Relaxed structures: Mg2SnGeO6

Shear strain was applied to Mg2SnGeO6 between [0001] and [11-20]. The strain is the decrease of the right angle between them, in hundredths of a radian. Only the atoms relaxed in the strained cells.

Mg2SnGeO6 (R3), +0.75% shear strain between [0001] and [11-20], relaxed in PBE:
10
Lattice="-4.6688 2.5728 1.4955 -4.6785 -0.0175 -2.9911 -4.6882 -2.6079 1.4955" pbc="T T T"
O -8.153 -0.965 -1.664
O -5.903 1.063 -1.48
O -5.917 -1.848 -0.202
Ge -11.908 -0.045 0
Mg -9.002 -0.032 0
Mg -5.024 -0.024 0
Sn -2.076 -0.007 0
O -8.14 1.88 0.02
O -8.152 -0.996 1.644
O -5.903 0.712 1.682

Mg2SnGeO6 (R3), +1.5% shear strain between [0001] and [11-20], relaxed in PBE:
10
Lattice="-4.6591 2.5552 1.4955 -4.6785 -0.0351 -2.9911 -4.698 -2.6254 1.4955" pbc="T T T"
O -8.158 -0.991 -1.665
O -5.899 1.038 -1.481
O -5.926 -1.871 -0.202
Ge -11.908 -0.09 0.001
Mg -9.001 -0.064 -0.001
Mg -5.025 -0.049 0.001
Sn -2.076 -0.015 0
O -8.132 1.851 0.02
O -8.155 -1.021 1.645
O -5.898 0.687 1.682

Mg2SnGeO6 (R3), +2.25% shear strain between [0001] and [11-20], relaxed in PBE:
10
Lattice="-4.6494 2.5377 1.4955 -4.6785 -0.0526 -2.9911 -4.7077 -2.643 1.4955" pbc="T T T"
O -8.162 -1.018 -1.667
O -5.894 1.013 -1.482
O -5.936 -1.895 -0.202
Ge -11.907 -0.135 0.001
Mg -9.001 -0.097 -0.001
Mg -5.026 -0.074 0.001
Sn -2.076 -0.022 0
O -8.124 1.823 0.021
O -8.158 -1.046 1.646
O -5.894 0.662 1.683
